Relaxed structures: InGaAlAs3

In InGaAlAs3, every In atom was replaced by Y, Sb or Bi. Each began in the structure of InGaAlAs3, and the atoms and the lattice relaxed within its symmetry.

InGaAlAs3 (C2221), relaxed in mBEEF (VASP):
{"group": "C222_1", "cell": {"a": 5.833, "b": 17.406, "c": 5.828}, "sites": [["Al", "4b", 0, 0.2512, 0.25], ["As", "4a", 0.23, 0.5, 0], ["As", "8c", 0.2389, 0.3285, 0.5156], ["Ga", "4b", 0, 0.4157, 0.75], ["In", "4b", 0, 0.0865, 0.75]]}

InGaAlAs3 (C2221), relaxed in HSE06 (our DFT code):
{"group": "C222_1", "cell": {"a": 5.837, "b": 17.392, "c": 5.822}, "sites": [["Al", "4b", 0, 0.2513, 0.25], ["As", "4a", 0.2301, 0.5, 0], ["As", "8c", 0.2386, 0.3287, 0.5161], ["Ga", "4b", 0, 0.4159, 0.75], ["In", "4b", 0, 0.0866, 0.75]]}

InGaAlAs3 (C2221), relaxed in LDA (CP2K):
{"group": "C222_1", "cell": {"a": 5.78, "b": 17.206, "c": 5.766}, "sites": [["Al", "4b", 0, 0.2516, 0.25], ["As", "4a", 0.23, 0.5, 0], ["As", "8c", 0.2381, 0.3287, 0.5171], ["Ga", "4b", 0, 0.4161, 0.75], ["In", "4b", 0, 0.0868, 0.75]]}

YGaAlAs3 (C2221), relaxed in PBEsol (our DFT code):
{"group": "C222_1", "cell": {"a": 6.066, "b": 17.206, "c": 5.953}, "sites": [["Al", "4b", 0, 0.2524, 0.25], ["As", "4a", 0.2175, 0.5, 0], ["As", "8c", 0.2282, 0.325, 0.53], ["Ga", "4b", 0, 0.4152, 0.75], ["Y", "4b", 0, 0.0906, 0.75]]}

YGaAlAs3 (C2221), relaxed in HSE06 (our DFT code):
{"group": "C222_1", "cell": {"a": 6.067, "b": 17.512, "c": 5.954}, "sites": [["Al", "4b", 0, 0.2521, 0.25], ["As", "4a", 0.2153, 0.5, 0], ["As", "8c", 0.2289, 0.3247, 0.5291], ["Ga", "4b", 0, 0.4143, 0.75], ["Y", "4b", 0, 0.0899, 0.75]]}

SbGaAlAs3 (C2221), unstable to distortion according to a learned potential, relaxed in PBEsol (our DFT code):
{"group": "C222_1", "cell": {"a": 5.474, "b": 17.855, "c": 6.017}, "sites": [["Al", "4b", 0, 0.253, 0.75], ["As", "4a", 0.2147, 0, 0], ["As", "8c", 0.1916, 0.3245, 0.0575], ["Ga", "4b", 0, 0.4327, 0.25], ["Sb", "4b", 0, 0.113, 0.25]]}

SbGaAlAs3 (C2221), unstable to distortion according to a learned potential, relaxed in HSE06 (our DFT code):
{"group": "C222_1", "cell": {"a": 5.395, "b": 18.425, "c": 6.066}, "sites": [["Al", "4b", 0, 0.2541, 0.75], ["As", "4a", 0.222, 0, 0], ["As", "8c", 0.2094, 0.3245, 0.0453], ["Ga", "4b", 0, 0.427, 0.25], ["Sb", "4b", 0, 0.1068, 0.25]]}

BiGaAlAs3 (C2221), unstable to distortion according to a learned potential, relaxed in PBEsol (our DFT code):
{"group": "C222_1", "cell": {"a": 6.078, "b": 17.546, "c": 5.972}, "sites": [["Al", "4b", 0, 0.253, 0.25], ["As", "4a", 0.2018, 0.5, 0], ["As", "8c", 0.223, 0.3226, 0.5365], ["Bi", "4b", 0, 0.0898, 0.75], ["Ga", "4b", 0, 0.4138, 0.75]]}

BiGaAlAs3 (C2221), unstable to distortion according to a learned potential, relaxed in HSE06 (our DFT code):
{"group": "C222_1", "cell": {"a": 6.094, "b": 17.689, "c": 5.991}, "sites": [["Al", "4b", 0, 0.2525, 0.25], ["As", "4a", 0.2007, 0.5, 0], ["As", "8c", 0.2248, 0.3227, 0.5341], ["Bi", "4b", 0, 0.0888, 0.75], ["Ga", "4b", 0, 0.413, 0.75]]}

BiGaAlAs3 (C2221), unstable to distortion according to a learned potential, relaxed in LDA (CP2K):
{"group": "C222_1", "cell": {"a": 6.04, "b": 17.452, "c": 5.923}, "sites": [["Al", "4b", 0, 0.2529, 0.25], ["As", "4a", 0.2021, 0.5, 0], ["As", "8c", 0.2226, 0.3224, 0.5367], ["Bi", "4b", 0, 0.0898, 0.75], ["Ga", "4b", 0, 0.4138, 0.75]]}

YGaAlAs3 (C2221), held on the lattice of InGaAlAs3, relaxed in r2SCAN (our DFT code):
{"group": "C222_1", "cell": {"a": 5.832, "b": 17.365, "c": 5.816}, "sites": [["Al", "4b", 0, 0.2532, 0.25], ["As", "4a", 0.2154, 0.5, 0], ["As", "8c", 0.228, 0.3242, 0.5325], ["Ga", "4b", 0, 0.415, 0.75], ["Y", "4b", 0, 0.0908, 0.75]]}

YGaAlAs3 (C2221), held on the lattice of InGaAlAs3, relaxed in PBEsol (our DFT code):
{"group": "C222_1", "cell": {"a": 5.82, "b": 17.326, "c": 5.806}, "sites": [["Al", "4b", 0, 0.2537, 0.25], ["As", "4a", 0.2175, 0.5, 0], ["As", "8c", 0.2285, 0.3246, 0.533], ["Ga", "4b", 0, 0.4155, 0.75], ["Y", "4b", 0, 0.091, 0.75]]}

YGaAlAs3 (C2221), held on the lattice of InGaAlAs3, relaxed in HSE06 (our DFT code):
{"group": "C222_1", "cell": {"a": 5.837, "b": 17.392, "c": 5.823}, "sites": [["Al", "4b", 0, 0.2532, 0.25], ["As", "4a", 0.2159, 0.5, 0], ["As", "8c", 0.2281, 0.3242, 0.5323], ["Ga", "4b", 0, 0.4149, 0.75], ["Y", "4b", 0, 0.0909, 0.75]]}
